Relaxed structures: LaNbInC

The amount of Al in LaNbInC was varied, by putting it in place of one In atom in cells of 32 and 16 atoms. In each cell the atoms and the lattice relaxed.

Al substituting for In in LaNbInC (P63mc), 12.5% Al, relaxed in PBE:
{"group": "P3m1", "cell": {"a": 6.673, "c": 16.545}, "sites": [["Al", "1a", 0, 0, 0.2752], ["C", "1b", "1/3", "2/3", 0.4759], ["C", "1b", "1/3", "2/3", 0.9796], ["C", "3d", 0.3328, 0.1664, 0.4767], ["C", "3d", 0.3331, 0.1665, 0.9781], ["In", "1c", "2/3", "1/3", 0.7687], ["In", "3d", 0.1668, 0.3336, 0.7686], ["In", "3d", 0.5008, 0.0017, 0.2677], ["La", "1a", 0, 0, 0.5854], ["La", "1c", "2/3", "1/3", 0.0866], ["La", "3d", 0.001, 0.5005, 0.5852], ["La", "3d", 0.1651, 0.3303, 0.088], ["Nb", "1a", 0, 0, 0.9178], ["Nb", "1c", "2/3", "1/3", 0.4167], ["Nb", "3d", 0.0008, 0.5004, 0.9183], ["Nb", "3d", 0.1657, 0.3315, 0.4154]]}

Al substituting for In in LaNbInC (P63mc), 25% Al, relaxed in PBE:
16
Lattice="1.6652 -2.8843 0 -3.3305 0 0 0 0 -32.9576" pbc="T T T"
C 0 0 -32.7
Nb -1.665 -0.961 -31.706
In 0 -1.923 -29.226
La -1.665 -0.961 -26.188
C 0 0 -24.385
Nb 0 -1.923 -23.382
In -1.665 -0.961 -20.905
La 0 -1.923 -17.869
C 0 0 -16.065
Nb -1.665 -0.961 -15.063
In 0 -1.923 -12.585
La -1.665 -0.961 -9.542
C 0 0 -7.758
Nb 0 -1.923 -6.728
Al -1.665 -0.961 -4.469
La 0 -1.923 -1.568
